Relaxed structures: FeRh

Biaxial strain was applied to FeRh in the (001) plane. Positive strain is tensile. The atoms and the rest of the lattice relaxed, so that the only stress is the imposed one.

FeRh (Pm-3m), -1.5% biaxial strain in the (001) plane, spin-polarized, relaxed in PBEsol (VASP):
{"group": "P4/mmm", "cell": {"a": 2.92, "c": 3.027}, "sites": [["Fe", "1a", 0, 0, 0], ["Rh", "1d", 0.5, 0.5, 0.5]]}

FeRh (Pm-3m), -3% biaxial strain in the (001) plane, spin-polarized, relaxed in PBEsol (VASP):
{"group": "P4/mmm", "cell": {"a": 2.875, "c": 3.108}, "sites": [["Fe", "1a", 0, 0, 0], ["Rh", "1d", 0.5, 0.5, 0.5]]}

FeRh (Pm-3m), -4.5% biaxial strain in the (001) plane, spin-polarized, relaxed in PBEsol (VASP):
{"group": "P4/mmm", "cell": {"a": 2.831, "c": 3.218}, "sites": [["Fe", "1a", 0, 0, 0], ["Rh", "1d", 0.5, 0.5, 0.5]]}

FeRh (Pm-3m), -4.5% biaxial strain in the (001) plane, other dimensions held, spin-polarized, relaxed in PBEsol (VASP):
{"group": "P4/mmm", "cell": {"a": 2.831, "c": 2.964}, "sites": [["Fe", "1a", 0, 0, 0], ["Rh", "1d", 0.5, 0.5, 0.5]]}
